MgCd3S2Se2 (Pm)

The starting structure is that of CdS (F-43m), with 1/4 of the Cd replaced by Mg and 1/2 of the S replaced by Se in one ordered arrangement.

Method
The geometry is from r2SCAN (our DFT code, 500 eV cutoff) under symmetry constraints. Values from the hybrid HSE06 (our DFT code) and PBEsol (our DFT code) follow a separate relaxation.

Computing times, on virtual CPUs of a shared AMD EPYC server
Method | k-points | One run
r2SCAN (our DFT code) | 4×6×4 | 86 s on 1 CPU
PBEsol (our DFT code) | 4×6×4 | 55 s on 1 CPU
r2SCAN+rVV10 (our DFT code) | 4×6×4 | 41 s on 1 CPU
SCAN+rVV10 (VASP) | 4×6×4 | not given
RS-DDH (VASP) | 2×3×2 | not given
HSE06 (our DFT code) | 3×4×3 | 60 s on 2 CPUs
One run is the wall time to compute the 8-atom cell from scratch, at fixed geometry with those k-points, plus any analysis of its bands, orbitals and charges, which differs between methods. One run of RS-DDH (VASP) leaves out the run for its permittivity. Semilocal runs correct the energies, forces and stresses of HSE06 (our DFT code) for a coarse k-mesh, and a single run's time leaves them out.

The formation energy's elemental references include the S8 molecule. The HSE06 k-mesh is coarse, which can put its gap about 0.05 eV off.

Structure
{"space_group": "Pm (No. 6)", "abc_angstrom": [7.283, 4.217, 7.289], "angles": [90, 109.39, 90], "sites": [["Mg", "1a", 0.5112, 0, 0.5056], ["S", "1a", 0.8682, 0, 0.6227], ["S", "1b", 0.8767, 0.5, 0.1254], ["Se", "1b", 0.3785, 0.5, 0.6178], ["Se", "1a", 0.3759, 0, 0.1337], ["Cd", "1a", 0.9909, 0, 0.9961], ["Cd", "1b", 0.9915, 0.5, 0.4979], ["Cd", "1b", 0.507, 0.5, 0.0008]]}

Mg has 1 S at 2.45 and 3 Se at 2.56 Å.

Properties
Property | r2SCAN | HSE06 | PBEsol
Band gap (eV) | 1.63 | 2.10 | 1.06
Formation energy (eV/atom) | −0.974 | −0.942 | −0.770
Volume per atom (Å³) | 26.39 | 26.50 | 25.83
Mean static permittivity | 8.6 | n/a | n/a
Bulk modulus (GPa) | n/a | 54 | 55
Harmonic-mean electron mass (m_e) | 0.161 | 0.167 | 0.120

In r2SCAN the gap is direct; the valence edge is mainly Se p and S p.

Stability
At 0 K, r2SCAN finds no imaginary vibration at the zone centre.